Trigonal Bi2CoAlO6 from first principles

Bi2CoAlO6 was modelled from Bi2FeAlO6 (R3; itself made from BiFeO3 by substitution) by replacing Fe by Co.

Method
The geometry is from PBEsol (VASP, 520 eV cutoff) under symmetry constraints. Values from the machine-learned potential MACE-MPA-0 follow a separate relaxation.

Computing times, on virtual CPUs of a shared server
Method | k-points | One run
PBEsol (VASP) | 8×8×8 | 3.4 min on 2 CPUs
MACE-MPA-0 | n/a | under 1 s on 1 CPU
One run is the wall time to compute the 10-atom cell from scratch, at fixed geometry with those k-points, plus any analysis of its bands, orbitals and charges, which differs between methods.

The properties listed below are for a state with no moment on Co. Spin-orbit coupling is left out of the properties listed below, though the crystal holds Bi.

Structure
The crystal is trigonal (R3). Its primitive cell in JSON:
{"lattice_angstrom": [[-2.684, -1.5496, -4.3555], [0.0, 3.0993, -4.3555], [2.684, -1.5496, -4.3555]], "species": ["O", "O", "O", "O", "O", "O", "Al", "Co", "Bi", "Bi"], "fractional": [[0.9817, 0.5521, 0.0903], [0.0903, 0.9817, 0.5521], [0.5521, 0.0903, 0.9817], [0.4808, 0.5909, 0.0547], [0.0547, 0.4808, 0.5909], [0.5909, 0.0547, 0.4808], [0.2812, 0.2812, 0.2812], [0.785, 0.785, 0.785], [0.5141, 0.5141, 0.5141], [0.0153, 0.0153, 0.0153]]}

Properties
Property | PBEsol | MACE-MPA-0
Band gap (eV) | 0.71 | n/a
Formation energy (eV/atom) | −1.659 | n/a
Volume per atom (Å³) | 10.87 | 12.22
Bulk modulus (GPa) | n/a | 92
Harmonic-mean electron mass (m_e) | 0.904 | n/a

In PBEsol the gap is indirect; the valence edge is mainly Co d and O p; the conduction edge is mainly Co d.

Stability
At 0 K, MACE-MPA-0 finds it unstable, with imaginary vibration in a supercell of 80 atoms (down to 158i cm⁻¹).